Relaxed structures: CoNiSi4

One point defect at a time was put into CoNiSi4: Ni-on-Co antisite; H interstitial. The perfect cell has 24 atoms. Its lattice was held, and the atoms relaxed.

A neutral Ni-on-Co antisite in CoNiSi4 (R-3m), 24-atom cell, relaxed in PBEsol (GPAW):
{"group": "R-3m", "cell": {"a": 7.554, "c": 18.548}, "sites": [["Co", "9d", 0, 0.5, 0.5], ["Ni", "3a", 0, 0, 0], ["Ni", "3b", 0, 0, 0.5], ["Ni", "9e", 0, 0.5, 0], ["Si", "6c", 0, 0, 0.1263], ["Si", "6c", 0, 0, 0.3756], ["Si", "18h", 0.0013, 0.5007, 0.6231], ["Si", "18h", 0.0039, 0.5019, 0.8736]]}

A neutral H interstitial in CoNiSi4 (R-3m), 24-atom cell, relaxed in PBEsol (GPAW):
25
Lattice="7.554 0 0 -3.777 -6.5419 0 3.777 2.1806 -6.1828" pbc="T T T"
Ni 3.814 -4.344 -6.178
Ni 1.916 -1.079 -6.143
Si 5.702 1.107 -5.513
Si 3.791 -2.186 -5.352
Si 7.577 -2.171 -5.357
Si 9.449 1.099 -5.352
H 4.504 0.416 -4.085
Si 3.741 -4.386 -3.837
Si -0.094 -4.295 -3.844
Si 5.68 -1.211 -3.844
Si 1.883 -1.097 -3.799
Co 5.547 1.018 -3.227
Co 5.625 -5.45 -3.061
Co 0.005 -2.182 -3.055
Co 3.761 -2.223 -3.061
Si 1.868 -3.322 -2.371
Si 7.502 0.002 -2.371
Si 5.656 -3.28 -2.307
Si 3.7 -0.049 -2.292
Si 1.878 -5.462 -0.88
Si -1.887 -5.43 -0.788
Si 0.014 -2.176 -0.79
Si 3.8 -2.196 -0.788
Ni 3.762 -6.51 -0.023
Ni 1.912 -3.305 -0.023
